Relaxed structures: MoAlGe

In MoAlGe, one Ge atom in 9 was replaced by Ga or Sb. All runs used one cell of 27 atoms, in which the atoms and the lattice relaxed.

MoAlGe (P3212), relaxed in PBEsol (VASP):
{"group": "P3_212", "cell": {"a": 4.801, "c": 6.665}, "sites": [["Al", "3a", 0.0004, 0.5002, 0], ["Ge", "3a", 0.3407, 0.1704, 0], ["Mo", "3a", 0.1633, 0.3266, "1/3"]]}

Ga substituting for Ge in MoAlGe (P3212), 1 in 9, relaxed in PBEsol (VASP):
27
Lattice="-2.4053 -4.1566 6.6579 4.8023 0.0047 6.6579 -2.4072 4.1694 6.6653" pbc="T T T"
Ge -1.238 -2.067 4.446
Al 1.193 -0.685 4.437
Mo -1.233 0.717 4.442
Ge 1.231 -2.055 6.655
Al -1.224 -0.699 6.66
Al 3.611 -0.648 6.657
Mo 1.2 0.701 6.66
Ge -1.171 2.106 6.666
Al -2.413 -2.77 8.862
Mo -0.002 -1.415 8.879
Ge -2.416 -0.027 8.875
Ge 2.396 -0.014 8.878
Al -0.003 1.388 8.884
Mo -2.408 2.748 8.888
Mo 1.172 -3.452 11.065
Ge -1.226 -2.063 11.101
Al -3.606 -0.68 11.108
Al 1.191 -0.689 11.117
Mo -1.238 0.721 11.098
Ge 1.162 2.112 11.108
Ga 1.198 -2.068 13.318
Al -1.167 -0.693 13.321
Mo -3.554 0.711 13.325
Mo 1.227 0.753 13.319
Ge -2.409 -0.025 15.536
Al -0.004 1.403 15.536
Mo -0.013 -1.399 15.572

Sb substituting for Ge in MoAlGe (P3212), 1 in 9, relaxed in PBEsol (VASP):
27
Lattice="-2.4194 -4.1758 6.7054 4.826 0.0073 6.7054 -2.4121 4.1779 6.7093" pbc="T T T"
Ge -1.229 -2.072 4.464
Al 1.2 -0.696 4.472
Mo -1.24 0.71 4.477
Al -1.146 -0.658 6.707
Mo 1.204 0.699 6.707
Ge -1.191 2.105 6.709
Mo -0.008 -1.422 8.936
Ge -2.413 -0.022 8.949
Ge 2.428 -0.021 8.92
Al -0.006 1.394 8.941
Mo -2.417 2.767 8.939
Al -2.372 -2.805 9.024
Mo 1.187 -3.493 11.127
Al 1.207 -0.638 11.095
Ge -1.227 -2.056 11.198
Al -3.614 -0.694 11.188
Mo -1.228 0.707 11.183
Ge 1.166 2.107 11.174
Sb 1.237 -2.061 13.412
Al -1.27 -0.676 13.434
Mo -3.599 0.707 13.427
Mo 1.223 0.721 13.401
Ge -1.188 2.1 13.413
Al 1.19 3.43 13.394
Al 0.003 1.409 15.64
Mo -0.029 -1.388 15.697
Ge -2.427 -0.036 15.654
